Relaxed structures: NbW4S8Se2

One point defect at a time was put into NbW4S8Se2: S vacancy (site 1 of 8); W-on-Se antisite (site 1 of 2); W vacancy (next to 4 S and 2 Se). The perfect cell has 30 atoms. Its lattice was held, and the atoms relaxed.

NbW4S8Se2 (Cm), relaxed in rVV10:
{"group": "Cm", "cell": {"a": 27.555, "b": 3.283, "c": 6.505, "beta": 99.71}, "sites": [["Nb", "2a", 0.2984, 0.5, 0.5963], ["S", "2a", 0.0519, 0, 0.3451], ["S", "2a", 0.15, 0.5, 0.5444], ["S", "2a", 0.1843, 0.5, 0.1106], ["S", "2a", 0.2469, 0, 0.7466], ["S", "2a", 0.2823, 0, 0.3065], ["S", "2a", 0.3499, 0.5, 0.9532], ["S", "2a", 0.3845, 0.5, 0.5221], ["S", "2a", 0.4831, 0, 0.722], ["Se", "2a", 0.0859, 0, 0.887], ["Se", "2a", 0.4492, 0, 0.1784], ["W", "2a", 0.0009, 0, 0.0012], ["W", "2a", 0.1016, 0.5, 0.1957], ["W", "2a", 0.1995, 0, 0.3933], ["W", "2a", 0.4, 0, 0.8046]]}

A neutral S vacancy (site 1 of 8) in NbW4S8Se2 (Cm), 30-atom cell, relaxed in r2SCAN+rVV10:
29
Lattice="0 6.4769 0 1.311 -3.2384 -6.3549 -13.6212 -1.6192 -0.356" pbc="T T T"
S -7.421 -3.237 -5.872
S -7.419 -0.001 -5.871
W -9.791 -3.24 -5.43
W -9.789 0.001 -5.428
Se -0.301 -1.635 -5.273
Se -0.301 1.635 -5.272
S -11.328 -1.619 -4.528
S -4.98 -1.624 -4.498
S -11.331 1.619 -4.536
S -4.98 1.624 -4.499
W -7.37 -1.617 -4.082
W -7.369 1.617 -4.083
S -8.92 0.001 -3.191
S -8.919 3.238 -3.195
S -2.535 0 -3.057
Nb -4.944 0 -2.651
Nb -4.957 3.239 -2.665
S -6.566 -1.639 -1.799
S -6.566 1.64 -1.799
S -0.171 1.651 -1.791
S -0.171 4.825 -1.791
W -2.494 1.622 -1.263
W -2.494 4.855 -1.262
Se -11.149 -1.62 -1.023
Se -11.166 1.62 -1.017
W -13.6 -1.62 -0.384
S -4.008 3.238 -0.432
S -4.009 0 -0.346
W -0.01 3.239 -0.011

A neutral S vacancy (site 1 of 8) in NbW4S8Se2 (Cm), 30-atom cell, relaxed in rVV10:
29
Lattice="0 6.565 0 1.2941 -3.2825 -6.3746 -13.7709 -1.6413 -0.4243" pbc="T T T"
S -7.515 -3.282 -5.954
S -7.512 -0.001 -5.953
W -9.918 -3.284 -5.504
W -9.917 0.002 -5.502
Se -0.348 -1.658 -5.264
Se -0.348 1.658 -5.264
S -11.477 -1.641 -4.59
S -5.037 -1.649 -4.554
S -11.481 1.641 -4.598
S -5.037 1.649 -4.555
W -7.462 -1.639 -4.138
W -7.461 1.639 -4.139
S -9.034 0.001 -3.234
S -9.032 3.282 -3.239
S -2.573 0 -3.096
Nb -5.012 0 -2.685
Nb -5.018 3.282 -2.696
S -6.651 1.662 -1.824
S -0.184 1.675 -1.817
S -6.65 4.903 -1.824
S -0.184 4.89 -1.817
W -2.539 1.649 -1.276
W -2.538 4.916 -1.275
Se -11.263 -1.642 -1.115
Se -11.281 1.642 -1.108
W -13.753 -1.642 -0.454
S -4.075 0 -0.351
S -4.074 3.283 -0.428
W -0.015 3.283 -0.011

A neutral W-on-Se antisite (site 1 of 2) in NbW4S8Se2 (Cm), 30-atom cell, relaxed in r2SCAN+rVV10:
30
Lattice="0 6.4769 0 1.311 -3.2384 -6.3549 -13.6212 -1.6192 -0.356" pbc="T T T"
W -12.203 -1.619 -6.705
S -7.46 -3.188 -5.821
S -7.46 -0.051 -5.821
W -9.826 -3.183 -5.39
W -9.826 -0.056 -5.389
Se -0.302 -1.617 -5.32
Se -0.302 1.617 -5.319
S -5.046 1.619 -4.56
S -5.055 -1.619 -4.542
S -11.371 1.619 -4.505
S -11.387 -1.619 -4.429
W -7.408 -1.619 -3.984
W -7.402 1.619 -4.046
S -2.512 3.239 -3.151
S -8.969 0.036 -3.109
S -2.508 0 -3.143
S -8.969 3.203 -3.109
Nb -4.944 0.001 -2.71
Nb -4.943 3.237 -2.709
S -6.545 1.619 -1.79
S -0.07 1.615 -1.786
S -6.527 4.858 -1.753
S -0.072 4.862 -1.786
W -2.454 1.622 -1.351
W -2.456 4.856 -1.35
W -11.082 1.619 -1.065
Se -11.17 -1.62 -1.005
S -3.998 0.002 -0.437
S -3.998 3.236 -0.434
W -0.003 0 -0.003

A neutral W-on-Se antisite (site 1 of 2) in NbW4S8Se2 (Cm), 30-atom cell, relaxed in rVV10:
30
Lattice="0 6.565 0 1.2941 -3.2825 -6.3746 -13.7709 -1.6413 -0.4243" pbc="T T T"
S -7.543 -3.239 -5.891
S -7.543 -0.044 -5.891
W -9.943 -3.227 -5.47
W -9.943 -0.055 -5.468
Se -0.341 -1.638 -5.317
Se -0.342 1.638 -5.316
S -5.121 -1.641 -4.592
S -11.514 1.641 -4.574
S -5.108 1.641 -4.608
S -11.531 -1.641 -4.505
W -7.494 1.641 -4.09
W -7.504 -1.642 -4.032
S -2.557 -0.001 -3.182
S -2.558 3.283 -3.189
S -9.089 0.038 -3.148
S -9.089 3.244 -3.149
Nb -5.019 0.001 -2.737
Nb -5.016 3.282 -2.736
S -6.632 1.641 -1.803
S -0.09 1.632 -1.821
S -6.62 4.923 -1.769
S -0.092 4.933 -1.821
W -2.5 1.642 -1.365
W -2.502 4.923 -1.364
W -11.193 1.642 -1.156
Se -11.279 -1.642 -1.102
S -4.063 0.002 -0.434
W -13.656 1.642 -0.439
S -4.061 3.281 -0.431
W -0.004 0 -0.01

A neutral W vacancy (next to 4 S and 2 Se) in NbW4S8Se2 (Cm), 30-atom cell, relaxed in r2SCAN+rVV10:
29
Lattice="0 6.4769 0 1.311 -3.2384 -6.3549 -13.6212 -1.6192 -0.356" pbc="T T T"
S -7.507 -0.001 -5.752
S -7.522 -3.238 -5.74
Se -0.221 -1.62 -5.325
W -9.892 -0.001 -5.34
Se -0.297 1.619 -5.28
S -11.22 -1.727 -4.666
S -11.219 1.726 -4.667
S -5.04 -1.62 -4.509
S -5.04 1.62 -4.509
W -7.37 -1.652 -3.96
W -7.372 1.653 -3.963
S -8.973 0 -3.106
S -2.54 0.003 -3.114
S -2.548 3.236 -3.114
S -8.834 3.239 -2.986
Nb -4.957 0 -2.663
Nb -4.965 3.239 -2.662
S -0.186 4.857 -1.889
S -0.079 1.619 -1.81
S -6.529 1.605 -1.714
S -6.527 4.873 -1.71
W -2.453 1.619 -1.324
W -2.489 4.858 -1.317
Se -11.186 1.927 -1.169
Se -11.186 4.549 -1.169
S -3.999 0.016 -0.39
S -4.004 3.223 -0.393
W 0 3.311 -0.086
W 0 6.404 -0.087

A neutral W vacancy (next to 4 S and 2 Se) in NbW4S8Se2 (Cm), 30-atom cell, relaxed in rVV10:
29
Lattice="0 6.565 0 1.2941 -3.2825 -6.3746 -13.7709 -1.6413 -0.4243" pbc="T T T"
S -7.602 -3.283 -5.838
S -7.602 -0.001 -5.85
W -10.018 -0.001 -5.412
Se -0.273 -1.642 -5.312
Se -0.345 1.641 -5.275
S -11.388 -1.734 -4.706
S -11.386 1.734 -4.707
S -5.1 -1.641 -4.573
S -5.1 1.641 -4.574
W -7.47 -1.673 -4.035
W -7.471 1.673 -4.038
S -9.082 0 -3.154
S -2.575 0.003 -3.154
S -2.584 3.28 -3.153
S -8.957 3.283 -3.063
Nb -5.023 0 -2.704
Nb -5.032 3.283 -2.704
S -0.182 4.923 -1.892
S -6.617 1.626 -1.753
S -0.089 1.641 -1.823
S -6.615 4.94 -1.749
W -2.494 1.641 -1.337
W -2.529 4.925 -1.334
Se -11.297 1.88 -1.22
Se -11.296 4.683 -1.221
S -4.063 0.014 -0.397
S -4.068 3.269 -0.401
W 0.005 3.348 -0.07
W 0.006 6.499 -0.07
